FeRuCo2Ni2 (Pm)

This crystal was built from FeCoNi (P3m1; itself made from Ni by substitution) by making a 1 + 1 superlattice of Fe and Ru (11-20) planes.

Method
VASP relaxed the cell in PBE, with PBE PAW potentials (Fe, Co, Ni, Ru_pv), a 450 eV cutoff, Gaussian smearing of 0.1 eV. That geometry also served for r2SCAN (VASP). A copy was also relaxed with the machine-learned potential MACE-MPA-0.

Computing times, on virtual CPUs of a shared server
Method | k-points | One run
PBE (VASP) | 16×9×7 | 3.1 min on 12 CPUs
r2SCAN (VASP) | 16×9×7 | 19 min on 16 CPUs
MACE-MPA-0 | n/a | under 1 s on 1 CPU
One run is the wall time to compute the 6-atom cell from scratch, at fixed geometry with those k-points, plus any analysis of its bands, orbitals and charges, which differs between methods.

The density of states is a broadened average over interpolated bands, and can be 20% or more from the value at the Fermi level itself. The spins were started parallel, and another order may lie lower.

Structure
The crystal is monoclinic (Pm). Its primitive cell in extended XYZ format, in Å:
6
Lattice="0 0 -2.5379 0.0006 -4.4046 0 -6.216 0.0007 0" pbc="T T T"
Ru -6.193 -0.001 0
Fe -6.21 -2.205 -1.269
Co -4.127 -2.917 0
Co -4.126 -0.739 -1.269
Ni -2.092 -1.481 0
Ni -2.114 -3.666 -1.269

Properties
Property | PBE | MACE-MPA-0 | r2SCAN
Formation energy (eV/atom) | 0.094 | 0.100 | n/a
Spin moment per atom (μB) | 1.14 | n/a | 1.38
Volume per atom (Å³) | 11.58 | 11.69 | n/a
Bulk modulus (GPa) | n/a | 188 | n/a
Density of states within 0.4 eV of E_F (states/eV per atom) | 1.37 | n/a | 1.06

It has no band gap in PBE, and the states at the Fermi level are mainly Co d and Ni d.

Stability
At 0 K, MACE-MPA-0 finds no imaginary vibration in a supercell of 48 atoms. In PBE it is unstable against its elements.